Crystal record: TaTi2Al4 (I4/mmm)

This crystal was derived from HfTi2Al4 (I4/mmm) by replacing Hf by Ta.

How was it computed?
Structure relaxed by r2SCAN in our DFT code. Relaxed separately: PBEsol (our DFT code).

Computing times, on virtual CPUs of a shared AMD EPYC server
Method | k-points | One run
r2SCAN (our DFT code) | 8×8×8 | 32 s on 1 CPU
PBEsol (our DFT code) | 8×8×8 | 17 s on 1 CPU
MS0 (VASP) | 8×8×8 | not given
r2SCAN+SOC (our DFT code) | 8×8×8 | 64 s on 1 CPU
HSE06 (our DFT code) | 7×7×7 | 37 s on 4 CPUs
One run is the wall time to compute the 7-atom cell from scratch, at fixed geometry with those k-points, plus any analysis of its bands, orbitals and charges, which differs between methods.

The resistivity is only the part that phonons cause in a perfect, ordered crystal, by the Boltzmann equation with harmonic phonons and no thermal expansion. In tests, half of 74 compounds measured 1.1 to 2 times r2SCAN's value, or 1.2 to 2.1 times PBEsol's, in part from their defects. A quarter measured more, carbides often several times as much, and a few about a third less than was computed. Spin-orbit coupling is left out, and can matter with Ta: in tests with Ta, W, Re, Ir and Pt, leaving it out put the resistivity 4 to 36% low. The mean over directions is the inverse of the mean conductivity, and is near a polycrystal's value.

Where are the atoms?
data_TaTi2Al4
_symmetry_space_group_name_H-M 'I4/mmm'
_symmetry_Int_Tables_number 139
_cell_length_a 6.553
_cell_length_b 6.553
_cell_length_c 5.273
_cell_angle_alpha 90
_cell_angle_beta 90
_cell_angle_gamma 90
loop_
_atom_site_label
_atom_site_fract_x
_atom_site_fract_y
_atom_site_fract_z
Al1 0.3034 0.3034 0
Ti1 0 0.5 0.25
Ta1 0 0 0

What is known of its stability?
At 0 K, r2SCAN finds no imaginary vibration in a supercell of 56 atoms.

What does the calculation predict?
Property | Method and value
Formation energy (eV/atom) | r2SCAN gives −0.314, PBEsol gives −0.272
Volume per atom (Å³) | r2SCAN gives 16.17, PBEsol gives 15.99
Resistivity from phonons at 300 K (mean over directions), in μΩ cm | r2SCAN gives 41.1, PBEsol gives 37.6
Bulk modulus (GPa) | PBEsol gives 130

It has no band gap in r2SCAN, and the states at the Fermi level are mainly Ti d. It has none in HSE06 either.